Relaxed structures: Ga2SeS

In a sheet of Ga2SeS, every Ga atom was replaced by Al or In. Each began in the structure of Ga2SeS, and the atoms and the in-plane lattice relaxed within its symmetry.

A sheet of Ga2SeS, relaxed in PBEsol:
8
Lattice="6.3215 0 0 0 3.6552 0 0 0 17.8715" pbc="T T F"
Se 2.103 0 6.503
S 5.267 1.828 6.676
Ga 4.233 0 7.72
Ga 1.031 1.828 7.72
Ga 4.192 0 10.153
Ga 1.072 1.828 10.153
S 2.107 0 11.197
Se 5.264 1.828 11.37

A sheet of Al2SeS, relaxed in PBEsol:
8
Lattice="6.2763 0 0 0 3.6295 0 0 0 18.0489" pbc="T T F"
Se 2.089 0 6.514
S 5.228 1.815 6.699
Al 4.206 0 7.732
Al 1.021 1.815 7.734
Al 4.159 0 10.314
Al 1.068 1.815 10.317
S 2.09 0 11.35
Se 5.227 1.815 11.535

A sheet of In2SeS, relaxed in PBEsol:
8
Lattice="6.7815 0 0 0 3.9214 0 0 0 18.494" pbc="T T F"
Se 2.257 0 6.533
S 5.65 1.961 6.715
In 4.534 0 7.857
In 1.114 1.961 7.862
In 4.505 0 10.632
In 1.143 1.961 10.637
S 2.259 0 11.779
Se 5.647 1.961 11.961

A sheet of Al2SeS, held on the lattice of Ga2SeS, relaxed in PBEsol:
8
Lattice="6.3214 0 0 0 3.6552 0 0 0 17.8715" pbc="T T F"
Se 2.104 0 6.439
S 5.266 1.828 6.624
Al 4.237 0 7.645
Al 1.027 1.828 7.647
Al 4.188 0 10.226
Al 1.077 1.828 10.228
S 2.105 0 11.249
Se 5.265 1.828 11.434
